Relaxed structures: Co3GeSi

Biaxial strain was applied to Co3GeSi in the (001) plane. Positive strain is tensile. Indices refer to the conventional cell of the ordered crystal (Cmcm). The atoms and the rest of the lattice relaxed, so that the only stress is the imposed one.

Co3GeSi (Cmcm), -0.8% biaxial strain in the (001) plane, spin-polarized, relaxed in PBEsol (GPAW):
{"group": "Cmcm", "cell": {"a": 2.775, "b": 11.529, "c": 7.258}, "sites": [["Co", "4c", 0, 0.0338, 0.75], ["Co", "8f", 0, 0.1646, 0.0598], ["Ge", "4b", 0, 0.5, 0], ["Si", "4c", 0, 0.2294, 0.75]]}

Co3GeSi (Cmcm), -1.6% biaxial strain in the (001) plane, spin-polarized, relaxed in PBEsol (GPAW):
{"group": "Cmcm", "cell": {"a": 2.753, "b": 11.436, "c": 7.308}, "sites": [["Co", "4c", 0, 0.0326, 0.25], ["Co", "8f", 0, 0.1649, 0.5596], ["Ge", "4b", 0, 0.5, 0], ["Si", "4c", 0, 0.229, 0.25]]}

Co3GeSi (Cmcm), -2.4% biaxial strain in the (001) plane, spin-polarized, relaxed in PBEsol (GPAW):
{"group": "Cmcm", "cell": {"a": 2.73, "b": 11.343, "c": 7.361}, "sites": [["Co", "4c", 0, 0.0315, 0.25], ["Co", "8f", 0, 0.1653, 0.5594], ["Ge", "4b", 0, 0.5, 0], ["Si", "4c", 0, 0.2285, 0.25]]}

Co3GeSi (Cmcm), -2.4% biaxial strain in the (001) plane, other dimensions held, spin-polarized, relaxed in PBEsol (GPAW):
{"group": "Cmcm", "cell": {"a": 2.73, "b": 11.343, "c": 7.209}, "sites": [["Co", "4c", 0, 0.0322, 0.25], ["Co", "8f", 0, 0.1647, 0.5602], ["Ge", "4b", 0, 0.5, 0], ["Si", "4c", 0, 0.2283, 0.25]]}
